Relaxed structures: Ti2N2O

In Ti2N2O, every Ti atom was replaced by Ge, Zr or Hf. Each began in the structure of Ti2N2O, and the atoms and the lattice relaxed within its symmetry.

Ge2N2O (Cc), relaxed in PBE (VASP):
{"group": "Cc", "cell": {"a": 8.758, "b": 5.02, "c": 5.424, "beta": 123.4}, "sites": [["Ge", "4a", 0.1012, 0.228, 0.0747], ["Ge", "4a", 0.3922, 0.2467, 0.9341], ["N", "4a", 0.353, 0.1019, 0.2495], ["N", "4a", 0.5, 0.454, 0.7577], ["O", "4a", 0.1536, 0.4115, 0.734]]}

Zr2N2O (Cc), relaxed in PBE (VASP):
{"group": "Cc", "cell": {"a": 9.48, "b": 5.597, "c": 5.897, "beta": 123.35}, "sites": [["N", "4a", 0.1448, 0.3998, 0.2524], ["N", "4a", 0.4937, 0.4533, 0.2333], ["O", "4a", 0.3463, 0.0953, 0.7649], ["Zr", "4a", 0.1123, 0.2622, 0.5741], ["Zr", "4a", 0.4029, 0.2685, 0.4252]]}

Hf2N2O (Cc), relaxed in PBE (VASP):
{"group": "Cc", "cell": {"a": 9.373, "b": 5.526, "c": 5.853, "beta": 123.31}, "sites": [["Hf", "4a", 0.1103, 0.2612, 0.5699], ["Hf", "4a", 0.403, 0.2688, 0.4278], ["N", "4a", 0.1457, 0.3999, 0.2528], ["N", "4a", 0.4947, 0.4536, 0.2349], ["O", "4a", 0.3464, 0.0951, 0.7646]]}

Zr2N2O (Cc), held on the lattice of Ti2N2O, relaxed in PBE (VASP):
{"group": "Cc", "cell": {"a": 8.778, "b": 5.166, "c": 5.563, "beta": 122.44}, "sites": [["N", "4a", 0.0039, 0.0417, 0.261], ["N", "4a", 0.3559, 0.1004, 0.2448], ["O", "4a", 0.1483, 0.4035, 0.7437], ["Zr", "4a", 0.1044, 0.2386, 0.0801], ["Zr", "4a", 0.3876, 0.2435, 0.9204]]}
